Relaxed structures: CuCrS2

In CuCrS2, one S atom in 14 (6-fold site) was replaced by Cl or Br. All runs used one cell of 28 atoms, in which the atoms and the lattice relaxed.

Cl substituting for S (6-fold site) in CuCrS2 (R3m), 1 in 14, spin-polarized, relaxed in PBE (VASP):
{"group": "R3", "cell": {"a": 9.368, "c": 18.464}, "sites": [["Cl", "3a", 0, 0, 0.171], ["Cr", "3a", 0, 0, 0.4247], ["Cr", "9b", 0.0463, 0.8056, 0.0944], ["Cr", "9b", 0.1445, 0.429, 0.4275], ["Cu", "3a", 0, 0, 0.575], ["Cu", "9b", 0.0083, 0.6008, 0.9146], ["Cu", "9b", 0.1467, 0.4198, 0.5746], ["S", "3a", 0, 0, 0.6948], ["S", "9b", 0.0481, 0.8056, 0.3608], ["S", "9b", 0.0497, 0.8126, 0.8394], ["S", "9b", 0.1404, 0.4277, 0.6945], ["S", "9b", 0.1457, 0.431, 0.1704]]}

Br substituting for S (6-fold site) in CuCrS2 (R3m), 1 in 14, spin-polarized, relaxed in PBE (VASP):
{"group": "R3", "cell": {"a": 9.402, "c": 18.437}, "sites": [["Br", "3a", 0, 0, 0.609], ["Cr", "3a", 0, 0, 0.8524], ["Cr", "9b", 0.0468, 0.8033, 0.5226], ["Cr", "9b", 0.1441, 0.4294, 0.8558], ["Cu", "3a", 0, 0, 0.0032], ["Cu", "9b", 0.0075, 0.6003, 0.3423], ["Cu", "9b", 0.1466, 0.4199, 0.0032], ["S", "3a", 0, 0, 0.1232], ["S", "9b", 0.048, 0.8126, 0.2675], ["S", "9b", 0.05, 0.8066, 0.7888], ["S", "9b", 0.1412, 0.4287, 0.1235], ["S", "9b", 0.1462, 0.4328, 0.5983]]}
